Relaxed structures: InGa3N4

In InGa3N4, a fraction x of the In atoms was replaced by Al. Every composition used one cell of 16 atoms with 2 of these sites, and the atoms and the lattice relaxed.

InGa3N4 (Cm), relaxed in r2SCAN (VASP):
{"group": "Cm", "cell": {"a": 12.052, "b": 3.268, "c": 11.397, "beta": 117.8}, "sites": [["Ga", "2a", 0.0012, 0, 0.3345], ["Ga", "2a", 0.0062, 0.5, 0.0947], ["Ga", "2a", 0.2462, 0.5, 0.5318], ["Ga", "2a", 0.2505, 0, 0.2919], ["Ga", "2a", 0.2589, 0.5, 0.0562], ["Ga", "2a", 0.4915, 0, 0.5695], ["In", "2a", 0.004, 0, 0.8359], ["In", "2a", 0.2462, 0, 0.7906], ["N", "2a", 0.0476, 0, 0.6748], ["N", "2a", 0.0597, 0.5, 0.4422], ["N", "2a", 0.0642, 0, 0.2028], ["N", "2a", 0.0755, 0.5, 0.9701], ["N", "2a", 0.3064, 0, 0.4818], ["N", "2a", 0.3074, 0.5, 0.7214], ["N", "2a", 0.3151, 0.5, 0.2464], ["N", "2a", 0.3195, 0, 0.0054]]}

InGa3N4 (Cm), relaxed in PBEsol (VASP):
{"group": "Cm", "cell": {"a": 12.024, "b": 3.259, "c": 11.368, "beta": 117.77}, "sites": [["Ga", "2a", 0.0012, 0, 0.3345], ["Ga", "2a", 0.006, 0.5, 0.0943], ["Ga", "2a", 0.2463, 0.5, 0.532], ["Ga", "2a", 0.2502, 0, 0.2918], ["Ga", "2a", 0.259, 0.5, 0.0563], ["Ga", "2a", 0.4915, 0, 0.5694], ["In", "2a", 0.0039, 0, 0.8358], ["In", "2a", 0.2461, 0, 0.7909], ["N", "2a", 0.0475, 0, 0.6746], ["N", "2a", 0.0599, 0.5, 0.4423], ["N", "2a", 0.0641, 0, 0.2027], ["N", "2a", 0.0757, 0.5, 0.9702], ["N", "2a", 0.3064, 0, 0.4819], ["N", "2a", 0.3075, 0.5, 0.7214], ["N", "2a", 0.3152, 0.5, 0.2465], ["N", "2a", 0.3196, 0, 0.0055]]}

AlInGa6N8 (Cm), relaxed in r2SCAN (VASP):
{"group": "Cm", "cell": {"a": 11.887, "b": 3.216, "c": 11.164, "beta": 118.0}, "sites": [["Al", "2a", 0.2458, 0, 0.7881], ["Ga", "2a", 0.0005, 0, 0.3341], ["Ga", "2a", 0.0006, 0.5, 0.5781], ["Ga", "2a", 0.0018, 0.5, 0.0889], ["Ga", "2a", 0.2475, 0.5, 0.5399], ["Ga", "2a", 0.2503, 0, 0.292], ["Ga", "2a", 0.2571, 0.5, 0.0455], ["In", "2a", 0.4987, 0.5, 0.8333], ["N", "2a", 0.061, 0.5, 0.4438], ["N", "2a", 0.0621, 0, 0.201], ["N", "2a", 0.0664, 0, 0.688], ["N", "2a", 0.0744, 0.5, 0.968], ["N", "2a", 0.2954, 0.5, 0.7346], ["N", "2a", 0.3122, 0, 0.4902], ["N", "2a", 0.3123, 0, 0.983], ["N", "2a", 0.3139, 0.5, 0.2415]]}

AlInGa6N8 (Cm), relaxed in PBEsol (VASP):
{"group": "Cm", "cell": {"a": 11.865, "b": 3.211, "c": 11.143, "beta": 117.96}, "sites": [["Al", "2a", 0.254, 0.5, 0.2116], ["Ga", "2a", 0.2428, 0, 0.9542], ["Ga", "2a", 0.2498, 0.5, 0.7081], ["Ga", "2a", 0.2525, 0, 0.4603], ["Ga", "2a", 0.498, 0, 0.9109], ["Ga", "2a", 0.4995, 0.5, 0.6658], ["Ga", "2a", 0.4998, 0, 0.4222], ["In", "2a", 0.0014, 0, 0.1668], ["N", "2a", 0.1861, 0, 0.7584], ["N", "2a", 0.1873, 0.5, 0.0161], ["N", "2a", 0.1881, 0.5, 0.5102], ["N", "2a", 0.2043, 0, 0.2659], ["N", "2a", 0.4255, 0, 0.0319], ["N", "2a", 0.4342, 0.5, 0.3126], ["N", "2a", 0.4378, 0.5, 0.7989], ["N", "2a", 0.439, 0, 0.5562]]}

AlGa3N4 (Cm), relaxed in r2SCAN (VASP):
{"group": "Cm", "cell": {"a": 11.657, "b": 3.167, "c": 10.968, "beta": 118.03}, "sites": [["Al", "2a", 0.0003, 0, 0.8331], ["Al", "2a", 0.2525, 0, 0.7925], ["Ga", "2a", 0.0001, 0, 0.3333], ["Ga", "2a", 0.0034, 0.5, 0.5877], ["Ga", "2a", 0.2477, 0.5, 0.0383], ["Ga", "2a", 0.2503, 0, 0.292], ["Ga", "2a", 0.252, 0.5, 0.545], ["Ga", "2a", 0.4987, 0, 0.0807], ["N", "2a", 0.057, 0.5, 0.9402], ["N", "2a", 0.061, 0, 0.1962], ["N", "2a", 0.0625, 0.5, 0.4489], ["N", "2a", 0.0669, 0, 0.7049], ["N", "2a", 0.3093, 0, 0.984], ["N", "2a", 0.3107, 0.5, 0.2372], ["N", "2a", 0.3136, 0, 0.4911], ["N", "2a", 0.314, 0.5, 0.7449]]}

AlGa3N4 (Cm), relaxed in PBEsol (VASP):
{"group": "Cm", "cell": {"a": 11.648, "b": 3.165, "c": 10.953, "beta": 118.05}, "sites": [["Al", "2a", 0.2476, 0.5, 0.2077], ["Al", "2a", 0.4996, 0.5, 0.1668], ["Ga", "2a", 0.0012, 0.5, 0.9189], ["Ga", "2a", 0.2481, 0, 0.4554], ["Ga", "2a", 0.2497, 0.5, 0.7081], ["Ga", "2a", 0.2522, 0, 0.9613], ["Ga", "2a", 0.4968, 0, 0.4128], ["Ga", "2a", 0.4999, 0.5, 0.6666], ["N", "2a", 0.1861, 0, 0.2558], ["N", "2a", 0.1865, 0.5, 0.5092], ["N", "2a", 0.1891, 0, 0.7625], ["N", "2a", 0.1906, 0.5, 0.0153], ["N", "2a", 0.4336, 0.5, 0.296], ["N", "2a", 0.4374, 0, 0.5512], ["N", "2a", 0.4389, 0.5, 0.8036], ["N", "2a", 0.4426, 0, 0.0588]]}
